Relaxed structures: Ag4In3

Hydrostatic pressure was applied to Ag4In3. The atoms and the lattice relaxed at each pressure.

Ag4In3 (I4/mmm), unstable to distortion according to a learned potential, relaxed in PBEsol (VASP):
{"group": "I4/mmm", "cell": {"a": 3.633, "c": 20.577}, "sites": [["Ag", "4e", 0, 0, 0.1399], ["Ag", "4e", 0, 0, 0.4289], ["In", "2a", 0, 0, 0], ["In", "4e", 0, 0, 0.2921]]}

Ag4In3 (I4/mmm), unstable to distortion according to a learned potential, relaxed in SOGGA (VASP):
{"group": "I4/mmm", "cell": {"a": 3.604, "c": 20.552}, "sites": [["Ag", "4e", 0, 0, 0.1399], ["Ag", "4e", 0, 0, 0.4288], ["In", "2a", 0, 0, 0], ["In", "4e", 0, 0, 0.292]]}

Ag4In3 (I4/mmm), at 5 GPa, relaxed in r2SCAN (VASP):
{"group": "I4/mmm", "cell": {"a": 3.602, "c": 20.473}, "sites": [["Ag", "4e", 0, 0, 0.1403], ["Ag", "4e", 0, 0, 0.4288], ["In", "2a", 0, 0, 0], ["In", "4e", 0, 0, 0.2913]]}

Ag4In3 (I4/mmm), at 5 GPa, relaxed in PBEsol (VASP):
{"group": "I4/mmm", "cell": {"a": 3.56, "c": 20.329}, "sites": [["Ag", "4e", 0, 0, 0.1403], ["Ag", "4e", 0, 0, 0.4288], ["In", "2a", 0, 0, 0], ["In", "4e", 0, 0, 0.2916]]}

Ag4In3 (I4/mmm), at 5 GPa, relaxed in SOGGA (VASP):
{"group": "I4/mmm", "cell": {"a": 3.531, "c": 20.35}, "sites": [["Ag", "4e", 0, 0, 0.1402], ["Ag", "4e", 0, 0, 0.4287], ["In", "2a", 0, 0, 0], ["In", "4e", 0, 0, 0.2916]]}

Ag4In3 (I4/mmm), at 10 GPa, relaxed in r2SCAN (VASP):
{"group": "I4/mmm", "cell": {"a": 3.537, "c": 20.303}, "sites": [["Ag", "4e", 0, 0, 0.1406], ["Ag", "4e", 0, 0, 0.4288], ["In", "2a", 0, 0, 0], ["In", "4e", 0, 0, 0.2911]]}

Ag4In3 (I4/mmm), at 10 GPa, relaxed in PBEsol (VASP):
{"group": "I4/mmm", "cell": {"a": 3.497, "c": 20.2}, "sites": [["Ag", "4e", 0, 0, 0.1404], ["Ag", "4e", 0, 0, 0.4288], ["In", "2a", 0, 0, 0], ["In", "4e", 0, 0, 0.2914]]}

Ag4In3 (I4/mmm), at 10 GPa, relaxed in SOGGA (VASP):
{"group": "I4/mmm", "cell": {"a": 3.469, "c": 20.249}, "sites": [["Ag", "4e", 0, 0, 0.1403], ["Ag", "4e", 0, 0, 0.4288], ["In", "2a", 0, 0, 0], ["In", "4e", 0, 0, 0.2914]]}

Ag4In3 (I4/mmm), at 20 GPa, relaxed in r2SCAN (VASP):
{"group": "I4/mmm", "cell": {"a": 3.43, "c": 20.151}, "sites": [["Ag", "4e", 0, 0, 0.1407], ["Ag", "4e", 0, 0, 0.4288], ["In", "2a", 0, 0, 0], ["In", "4e", 0, 0, 0.2909]]}

Ag4In3 (I4/mmm), at 20 GPa, relaxed in PBEsol (VASP):
{"group": "I4/mmm", "cell": {"a": 3.403, "c": 19.986}, "sites": [["Ag", "4e", 0, 0, 0.1407], ["Ag", "4e", 0, 0, 0.4288], ["In", "2a", 0, 0, 0], ["In", "4e", 0, 0, 0.2911]]}

Ag4In3 (I4/mmm), at 20 GPa, relaxed in SOGGA (VASP):
{"group": "I4/mmm", "cell": {"a": 3.384, "c": 19.988}, "sites": [["Ag", "4e", 0, 0, 0.1406], ["Ag", "4e", 0, 0, 0.4288], ["In", "2a", 0, 0, 0], ["In", "4e", 0, 0, 0.2911]]}
